Relaxed structures: Mg2ZnO3

Biaxial strain was applied to Mg2ZnO3 in the (0001) plane. Positive strain is tensile. The atoms and the rest of the lattice relaxed, so that the only stress is the imposed one.

Mg2ZnO3 (P3m1), -0.8% biaxial strain in the (0001) plane, relaxed in r2SCAN (VASP):
{"group": "P3m1", "cell": {"a": 3.242, "c": 15.461}, "sites": [["Mg", "1b", "1/3", "2/3", 0.3379], ["Mg", "1c", "2/3", "1/3", 0.1719], ["Mg", "1c", "2/3", "1/3", 0.5042], ["Mg", "1c", "2/3", "1/3", 0.8382], ["O", "1b", "1/3", "2/3", 0.1355], ["O", "1b", "1/3", "2/3", 0.4656], ["O", "1b", "1/3", "2/3", 0.8017], ["O", "1c", "2/3", "1/3", 0.2996], ["O", "1c", "2/3", "1/3", 0.6322], ["O", "1c", "2/3", "1/3", 0.9662], ["Zn", "1b", "1/3", "2/3", 0.0072], ["Zn", "1b", "1/3", "2/3", 0.6734]]}

Mg2ZnO3 (P3m1), -0.8% biaxial strain in the (0001) plane, relaxed in PBEsol (VASP):
{"group": "P3m1", "cell": {"a": 3.249, "c": 15.463}, "sites": [["Mg", "1b", "1/3", "2/3", 0.3378], ["Mg", "1c", "2/3", "1/3", 0.1712], ["Mg", "1c", "2/3", "1/3", 0.5045], ["Mg", "1c", "2/3", "1/3", 0.838], ["O", "1b", "1/3", "2/3", 0.1351], ["O", "1b", "1/3", "2/3", 0.4659], ["O", "1b", "1/3", "2/3", 0.8016], ["O", "1c", "2/3", "1/3", 0.2994], ["O", "1c", "2/3", "1/3", 0.633], ["O", "1c", "2/3", "1/3", 0.9665], ["Zn", "1b", "1/3", "2/3", 0.0071], ["Zn", "1b", "1/3", "2/3", 0.6735]]}

Mg2ZnO3 (P3m1), -1.6% biaxial strain in the (0001) plane, relaxed in r2SCAN (VASP):
{"group": "P3m1", "cell": {"a": 3.215, "c": 15.588}, "sites": [["Mg", "1b", "1/3", "2/3", 0.3387], ["Mg", "1c", "2/3", "1/3", 0.1726], ["Mg", "1c", "2/3", "1/3", 0.5049], ["Mg", "1c", "2/3", "1/3", 0.8388], ["O", "1b", "1/3", "2/3", 0.1349], ["O", "1b", "1/3", "2/3", 0.4651], ["O", "1b", "1/3", "2/3", 0.801], ["O", "1c", "2/3", "1/3", 0.2991], ["O", "1c", "2/3", "1/3", 0.6315], ["O", "1c", "2/3", "1/3", 0.9654], ["Zn", "1b", "1/3", "2/3", 0.0078], ["Zn", "1b", "1/3", "2/3", 0.6741]]}

Mg2ZnO3 (P3m1), -1.6% biaxial strain in the (0001) plane, relaxed in PBEsol (VASP):
{"group": "P3m1", "cell": {"a": 3.223, "c": 15.598}, "sites": [["Mg", "1b", "1/3", "2/3", 0.3385], ["Mg", "1c", "2/3", "1/3", 0.172], ["Mg", "1c", "2/3", "1/3", 0.5052], ["Mg", "1c", "2/3", "1/3", 0.8386], ["O", "1b", "1/3", "2/3", 0.1345], ["O", "1b", "1/3", "2/3", 0.4652], ["O", "1b", "1/3", "2/3", 0.8009], ["O", "1c", "2/3", "1/3", 0.2988], ["O", "1c", "2/3", "1/3", 0.6322], ["O", "1c", "2/3", "1/3", 0.9658], ["Zn", "1b", "1/3", "2/3", 0.0079], ["Zn", "1b", "1/3", "2/3", 0.6743]]}

Mg2ZnO3 (P3m1), -2.4% biaxial strain in the (0001) plane, relaxed in r2SCAN (VASP):
{"group": "P3m1", "cell": {"a": 3.189, "c": 15.708}, "sites": [["Mg", "1b", "1/3", "2/3", 0.3393], ["Mg", "1c", "2/3", "1/3", 0.1734], ["Mg", "1c", "2/3", "1/3", 0.5053], ["Mg", "1c", "2/3", "1/3", 0.8393], ["O", "1b", "1/3", "2/3", 0.1346], ["O", "1b", "1/3", "2/3", 0.4644], ["O", "1b", "1/3", "2/3", 0.8002], ["O", "1c", "2/3", "1/3", 0.2986], ["O", "1c", "2/3", "1/3", 0.6305], ["O", "1c", "2/3", "1/3", 0.9648], ["Zn", "1b", "1/3", "2/3", 0.0089], ["Zn", "1b", "1/3", "2/3", 0.6744]]}

Mg2ZnO3 (P3m1), -2.4% biaxial strain in the (0001) plane, relaxed in PBEsol (VASP):
{"group": "P3m1", "cell": {"a": 3.197, "c": 15.724}, "sites": [["Mg", "1b", "1/3", "2/3", 0.3391], ["Mg", "1c", "2/3", "1/3", 0.1727], ["Mg", "1c", "2/3", "1/3", 0.5057], ["Mg", "1c", "2/3", "1/3", 0.8393], ["O", "1b", "1/3", "2/3", 0.1338], ["O", "1b", "1/3", "2/3", 0.4646], ["O", "1b", "1/3", "2/3", 0.8002], ["O", "1c", "2/3", "1/3", 0.2982], ["O", "1c", "2/3", "1/3", 0.6314], ["O", "1c", "2/3", "1/3", 0.965], ["Zn", "1b", "1/3", "2/3", 0.0086], ["Zn", "1b", "1/3", "2/3", 0.675]]}

Mg2ZnO3 (P3m1), -2.4% biaxial strain in the (0001) plane, other dimensions held, relaxed in r2SCAN (VASP):
{"group": "P3m1", "cell": {"a": 3.189, "c": 15.31}, "sites": [["Mg", "1b", "1/3", "2/3", 0.3383], ["Mg", "1c", "2/3", "1/3", 0.1724], ["Mg", "1c", "2/3", "1/3", 0.5042], ["Mg", "1c", "2/3", "1/3", 0.8384], ["O", "1b", "1/3", "2/3", 0.1356], ["O", "1b", "1/3", "2/3", 0.4653], ["O", "1b", "1/3", "2/3", 0.8014], ["O", "1c", "2/3", "1/3", 0.2996], ["O", "1c", "2/3", "1/3", 0.6315], ["O", "1c", "2/3", "1/3", 0.9658], ["Zn", "1b", "1/3", "2/3", 0.0076], ["Zn", "1b", "1/3", "2/3", 0.6735]]}

Mg2ZnO3 (P3m1), -2.4% biaxial strain in the (0001) plane, other dimensions held, relaxed in PBEsol (VASP):
{"group": "P3m1", "cell": {"a": 3.197, "c": 15.314}, "sites": [["Mg", "1b", "1/3", "2/3", 0.338], ["Mg", "1c", "2/3", "1/3", 0.1718], ["Mg", "1c", "2/3", "1/3", 0.5045], ["Mg", "1c", "2/3", "1/3", 0.8383], ["O", "1b", "1/3", "2/3", 0.1353], ["O", "1b", "1/3", "2/3", 0.4655], ["O", "1b", "1/3", "2/3", 0.8014], ["O", "1c", "2/3", "1/3", 0.2993], ["O", "1c", "2/3", "1/3", 0.6323], ["O", "1c", "2/3", "1/3", 0.9661], ["Zn", "1b", "1/3", "2/3", 0.0075], ["Zn", "1b", "1/3", "2/3", 0.6737]]}
